Relaxed structures: Sn3Si5

In Sn3Si5, every Sn atom was replaced by C or Ge. Each began in the structure of Sn3Si5, and the atoms and the lattice relaxed within its symmetry.

C3Si5 (R3m), relaxed in PBE:
{"group": "R3m", "cell": {"a": 3.133, "c": 34.875}, "sites": [["C", "3a", 0, 0, 0.0768], ["C", "3a", 0, 0, 0.1232], ["C", "3a", 0, 0, 0.8632], ["Si", "3a", 0, 0, 0.3238], ["Si", "3a", 0, 0, 0.3912], ["Si", "3a", 0, 0, 0.5474], ["Si", "3a", 0, 0, 0.6157], ["Si", "3a", 0, 0, 0.8086]]}

Ge3Si5 (R3m), relaxed in PBE:
{"group": "R3m", "cell": {"a": 3.937, "c": 38.557}, "sites": [["Ge", "3a", 0, 0, 0.0609], ["Ge", "3a", 0, 0, 0.1255], ["Ge", "3a", 0, 0, 0.8761], ["Si", "3a", 0, 0, 0.3118], ["Si", "3a", 0, 0, 0.3732], ["Si", "3a", 0, 0, 0.564], ["Si", "3a", 0, 0, 0.6253], ["Si", "3a", 0, 0, 0.8132]]}

Ge3Si5 (R3m), held on the lattice of Sn3Si5, relaxed in PBE:
{"group": "R3m", "cell": {"a": 4.185, "c": 41.075}, "sites": [["Ge", "3a", 0, 0, 0.1235], ["Ge", "3a", 0, 0, 0.8742], ["Ge", "3a", 0, 0, 0.9396], ["Si", "3a", 0, 0, 0.1865], ["Si", "3a", 0, 0, 0.3748], ["Si", "3a", 0, 0, 0.4356], ["Si", "3a", 0, 0, 0.6274], ["Si", "3a", 0, 0, 0.6883]]}
